Relaxed structures: Hg3ZnSe2Te2

In Hg3ZnSe2Te2, a fraction x of the Se atoms was replaced by S. Every composition used one cell of 8 atoms with 2 of these sites, and the atoms and the lattice relaxed.

Hg3ZnSe2Te2 (Cm), relaxed in LDA (VASP):
{"group": "Cm", "cell": {"a": 14.481, "b": 4.335, "c": 7.524, "beta": 100.2}, "sites": [["Hg", "2a", 0.0099, 0.5, 0.5004], ["Hg", "2a", 0.2572, 0.5, 0.2633], ["Hg", "2a", 0.4942, 0.5, 0.0067], ["Se", "2a", 0.1943, 0.5, 0.5764], ["Se", "2a", 0.4425, 0.5, 0.3218], ["Te", "2a", 0.1883, 0, 0.0484], ["Te", "2a", 0.4228, 0, 0.8002], ["Zn", "2a", 0.2409, 0, 0.7327]]}

Hg3ZnSe2Te2 (Cm), relaxed in r2SCAN (our DFT code):
{"group": "Cm", "cell": {"a": 14.741, "b": 4.405, "c": 7.653, "beta": 100.16}, "sites": [["Hg", "2a", 0.0104, 0.5, 0.5009], ["Hg", "2a", 0.2577, 0.5, 0.2624], ["Hg", "2a", 0.4935, 0.5, 0.007], ["Se", "2a", 0.1942, 0.5, 0.5761], ["Se", "2a", 0.4426, 0.5, 0.322], ["Te", "2a", 0.1878, 0, 0.0485], ["Te", "2a", 0.4228, 0, 0.8], ["Zn", "2a", 0.241, 0, 0.7332]]}

Hg3ZnSeSTe2 (Cm), relaxed in LDA (VASP):
{"group": "Cm", "cell": {"a": 14.364, "b": 4.275, "c": 7.443, "beta": 100.35}, "sites": [["Hg", "2a", 0.0174, 0.5, 0.5042], ["Hg", "2a", 0.2557, 0.5, 0.272], ["Hg", "2a", 0.4925, 0.5, 0.0077], ["S", "2a", 0.1953, 0.5, 0.5777], ["Se", "2a", 0.4429, 0.5, 0.3259], ["Te", "2a", 0.1878, 0, 0.0463], ["Te", "2a", 0.4208, 0, 0.7944], ["Zn", "2a", 0.2377, 0, 0.7219]]}

Hg3ZnSeSTe2 (Cm), relaxed in r2SCAN (our DFT code):
{"group": "Cm", "cell": {"a": 14.624, "b": 4.344, "c": 7.573, "beta": 100.3}, "sites": [["Hg", "2a", 0.0179, 0.5, 0.5042], ["Hg", "2a", 0.2561, 0.5, 0.2705], ["Hg", "2a", 0.4915, 0.5, 0.008], ["S", "2a", 0.1952, 0.5, 0.5777], ["Se", "2a", 0.443, 0.5, 0.326], ["Te", "2a", 0.187, 0, 0.0465], ["Te", "2a", 0.4211, 0, 0.7941], ["Zn", "2a", 0.2382, 0, 0.7229]]}

Hg3ZnS2Te2 (Cm), relaxed in r2SCAN (our DFT code):
{"group": "Cm", "cell": {"a": 14.494, "b": 4.299, "c": 7.483, "beta": 100.49}, "sites": [["Hg", "2a", 0.0139, 0.5, 0.4981], ["Hg", "2a", 0.2641, 0.5, 0.2707], ["Hg", "2a", 0.4909, 0.5, 0.018], ["S", "2a", 0.1931, 0.5, 0.5719], ["S", "2a", 0.4445, 0.5, 0.328], ["Te", "2a", 0.1876, 0, 0.0482], ["Te", "2a", 0.4203, 0, 0.7953], ["Zn", "2a", 0.2357, 0, 0.7198]]}
